Relaxed structures: PtPdS4

In PtPdS4, one S atom in 24 (next to 2 Pd and 1 Pt) was replaced by P or Cl. All runs used one cell of 36 atoms, in which the atoms and the lattice relaxed.

PtPdS4 (C2/m), relaxed in rVV10:
{"group": "C2/m", "cell": {"a": 11.119, "b": 3.585, "c": 6.206, "beta": 100.73}, "sites": [["Pd", "2a", 0, 0, 0], ["Pt", "2d", 0, 0.5, 0.5], ["S", "4i", 0.1162, 0, 0.373], ["S", "4i", 0.1164, 0.5, 0.8714]]}

P substituting for S (next to 2 Pd and 1 Pt) in PtPdS4 (C2/m), 1 in 24, relaxed in r2SCAN+D3(BJ):
36
Lattice="-4.492 5.2936 -5.9043 4.492 5.2936 5.9043 6.4559 -5.2936 -6.1478" pbc="T T T"
S 2.878 0 -9.866
Pt 1.488 1.759 -9.046
S 2.432 1.69 -6.869
Pd 6.464 -1.764 -6.133
Pd 6.464 1.764 -6.133
Pd 0.984 0 -6.039
Pd 0.954 3.51 -6.033
S 5.059 -3.53 -5.346
S 5.077 0 -5.332
S 5.059 3.53 -5.346
S -0.424 1.751 -5.217
P -0.348 5.294 -5.217
S 7.357 -1.764 -3.921
S 7.357 1.764 -3.921
S 1.874 0 -3.819
S 1.835 3.545 -3.831
S 1.835 7.043 -3.831
Pt 5.959 0 -3.126
Pt 5.98 3.534 -3.141
Pt 0.484 1.761 -3.013
Pt 0.447 5.294 -3.016
S 4.576 -1.784 -2.348
S 4.576 1.784 -2.348
S 4.587 5.294 -2.344
S -0.901 3.521 -2.192
S -0.901 7.067 -2.192
S 6.924 3.604 -0.965
S 6.812 0 -0.9
S 1.398 1.76 -0.805
S 1.398 8.827 -0.805
S 1.423 5.294 -0.729
Pd 5.446 1.783 -0.129
S 4.068 3.542 0.688
Pt 4.976 3.533 2.891
S 3.593 5.294 3.691
Pd 4.491 5.294 5.899

P substituting for S (next to 2 Pd and 1 Pt) in PtPdS4 (C2/m), 1 in 24, relaxed in rVV10:
36
Lattice="-4.472 5.3913 -5.989 4.472 5.3913 5.989 6.5039 -5.3913 -6.2943" pbc="T T T"
S 2.947 0 -10.054
Pt 1.534 1.793 -9.219
S 2.494 1.721 -7.003
Pd 6.512 -1.797 -6.279
Pd 6.512 1.797 -6.279
Pd 1.02 0 -6.156
Pd 0.993 3.582 -6.146
S 5.074 -3.593 -5.48
S 5.097 0 -5.462
S 5.074 3.593 -5.48
S -0.414 1.787 -5.32
P -0.352 5.391 -5.32
S 7.413 -1.8 -4.023
S 7.413 1.8 -4.023
S 1.92 0 -3.891
S 1.881 3.611 -3.899
S 1.881 7.172 -3.899
Pt 5.993 0 -3.213
Pt 6.006 3.599 -3.23
Pt 0.502 1.794 -3.072
Pt 0.464 5.391 -3.077
S 4.583 -1.813 -2.419
S 4.583 1.813 -2.419
S 4.588 5.391 -2.42
S -0.909 3.586 -2.238
S -0.909 7.197 -2.238
S 6.966 3.67 -1.014
S 6.862 0 -0.945
S 1.424 1.791 -0.817
S 1.424 8.991 -0.817
S 1.453 5.391 -0.738
Pd 10.97 0 -0.312
Pd 5.465 1.809 -0.157
S 4.058 3.604 0.669
Pt 4.974 3.598 2.917
S 3.564 5.391 3.727

Cl substituting for S (next to 2 Pd and 1 Pt) in PtPdS4 (C2/m), 1 in 24, spin-polarized, relaxed in r2SCAN+D3(BJ):
36
Lattice="-4.5923 5.2766 -5.8913 4.5923 5.2766 5.8913 6.5879 -5.2766 -6.1233" pbc="T T T"
S 2.9 0 -9.798
Pt 1.514 1.756 -9.01
S 2.432 1.724 -6.821
Pd 1.011 0 -6.012
Pd 1.025 3.49 -6.018
S 5.199 -3.507 -5.314
S 5.198 0 -5.316
S 5.199 3.507 -5.314
S -0.392 1.744 -5.222
Cl -0.653 5.277 -5.148
S 7.507 -1.758 -3.915
S 7.507 1.758 -3.915
S 1.894 0 -3.792
S 1.886 3.527 -3.784
S 1.886 7.026 -3.784
Pt 6.111 0 -3.115
Pt 6.106 3.521 -3.119
Pt 0.49 1.758 -3.008
Pt 0.474 5.277 -2.981
S 4.716 -1.759 -2.323
S 4.716 1.759 -2.323
S 4.7 5.277 -2.334
S -0.913 3.508 -2.202
S -0.913 7.046 -2.202
S 7 0 -0.899
S 7.024 3.552 -0.929
S 1.397 5.277 -0.86
S 1.394 1.757 -0.81
S 1.394 8.797 -0.81
Pd 11.176 0 -0.235
Pd 5.617 1.786 -0.127
Pd 0.01 3.519 0.001
Pd 0.01 7.034 0.001
S 4.2 3.533 0.669
Pt 5.082 3.519 2.884
S 3.681 5.277 3.671

Cl substituting for S (next to 2 Pd and 1 Pt) in PtPdS4 (C2/m), 1 in 24, spin-polarized, relaxed in rVV10:
36
Lattice="-4.5605 5.3791 -5.9871 4.5605 5.3791 5.9871 6.5915 -5.3791 -6.2614" pbc="T T T"
S 2.947 0 -9.987
Pt 1.539 1.79 -9.186
S 2.475 1.764 -6.957
Pd 1.035 0 -6.13
Pd 1.044 3.557 -6.136
S 5.177 -3.576 -5.434
S 5.176 0 -5.436
S 5.177 3.576 -5.434
S -0.395 1.777 -5.324
Cl -0.658 5.379 -5.251
S 7.525 -1.792 -4.009
S 7.525 1.792 -4.009
S 1.931 0 -3.865
S 1.919 3.596 -3.857
S 1.919 7.162 -3.857
Pt 6.105 0 -3.193
Pt 6.099 3.589 -3.199
Pt 0.499 1.792 -3.067
Pt 0.485 5.379 -3.034
S 4.686 -1.792 -2.386
S 4.686 1.792 -2.386
S 4.67 5.379 -2.398
S -0.928 3.576 -2.246
S -0.928 7.182 -2.246
S 7.035 3.615 -0.97
S 7.008 0 -0.934
S 1.422 5.379 -0.874
S 1.415 1.791 -0.829
S 1.415 8.967 -0.829
Pd 11.146 0 -0.277
Pd 5.604 1.822 -0.148
Pd 0.009 3.587 0.001
Pd 0.009 7.171 0.001
S 4.166 3.602 0.664
Pt 5.06 3.587 2.92
S 3.634 5.379 3.721
